Mg2BN2Cl (C2/c)

Mg2BN2Cl was modelled from Mg2BN2Br (C2/c) by replacing Br by Cl.

How was it computed?
Our DFT code relaxed the cell in HSE06, with our DFT code's soft PAW datasets, plane waves to 420 eV, Gaussian smearing of 0.02 eV, and energies, forces and stresses corrected to twice the k-points along each axis by r2SCAN's change. A copy was also relaxed with r2SCAN (our DFT code) and the machine-learned potential MACE-MPA-0.

Computing times, on virtual CPUs of a shared AMD EPYC server
Method | k-points | One run
HSE06 (our DFT code) | 4×4×4 | 49 s on 2 CPUs
r2SCAN (our DFT code) | 5×5×4 | 40 s on 1 CPU
r2SCAN (our DFT code, second run) | 5×5×4 | 25 s on 1 CPU
SCAN+rVV10 (VASP) | 5×5×4 | not given
B3LYP (our DFT code) | 3×3×3 | 62 s on 1 CPU
HSE06+BSE (VASP) | 4×4×4 | not given
MACE-MPA-0 | n/a | under 1 s on 1 CPU
One run is the wall time to compute the 12-atom cell from scratch, at fixed geometry with those k-points, plus any analysis of its bands, orbitals and charges, which differs between methods. Semilocal runs correct the energies, forces and stresses of HSE06 (our DFT code) and B3LYP (our DFT code) for a coarse k-mesh, and a single run's time leaves them out. The time of a method with +BSE in its name includes its semilocal bands and screening, but not the run whose gap it borrows.

Where are the atoms?
The crystal is monoclinic (C2/c). Its primitive cell in fractional coordinates:
a, b, c = 5.555, 5.555, 6.535 Å; α, β, γ = 106.18°, 106.18°, 71.34°
B 0.1038 0.8962 0.75
B 0.8962 0.1038 0.25
N 0.0501 0.2643 0.3212
N 0.9499 0.7357 0.6788
N 0.7357 0.9499 0.1788
N 0.2643 0.0501 0.8212
Mg 0.1647 0.3475 0.6601
Mg 0.8353 0.6525 0.3399
Mg 0.6525 0.8353 0.8399
Mg 0.3475 0.1647 0.1601
Cl 0.6178 0.3822 0.75
Cl 0.3822 0.6178 0.25

Mg has 1 Cl at 2.48 and 3 N at 2.05 to 2.09 Å.

What does the calculation predict?
Property | HSE06 | r2SCAN | MACE-MPA-0
Band gap (eV) | 4.75 | 4.04 | n/a
Formation energy (eV/atom) | −1.251 | −1.383 | −1.275
Volume per atom (Å³) | 14.96 | 14.91 | 15.43
Bulk modulus (GPa) | n/a | n/a | 67
Harmonic-mean electron mass (m_e) | n/a | 0.399 | n/a
Harmonic-mean hole mass (m_e) | n/a | 1.76 | n/a

In HSE06 the gap is indirect. Excitons were added by the Bethe-Salpeter equation (HSE06+BSE, in VASP), on PBEsol bands moved rigidly to the gap of HSE06. The equation's k-mesh and limited bands can put its refractive index 5% off, or 10% near the absorption edge. HSE06's gap is often 1 to 3 eV too narrow in a wide-gap crystal, and about 1 eV in a thin film, which puts the excitons too low by as much, and an index up to 15% too high. In HSE06+BSE, the mean refractive index at 589 nm is 2.00. The cohesive energies that follow leave out zero-point motion and spin-orbit coupling. Auxiliary-field quantum Monte Carlo (AFQMC, in our DFT code with VASP) gives a cohesive energy of 4.77 ± 0.06 eV/atom at the HSE06 geometry, while PBEsol gives 4.97, r2SCAN gives 4.80, Hartree-Fock gives 3.30 and the RPA on Hartree-Fock's orbitals gives 4.49.

What is known of its stability?
At 0 K, HSE06 finds no imaginary vibration at the zone centre.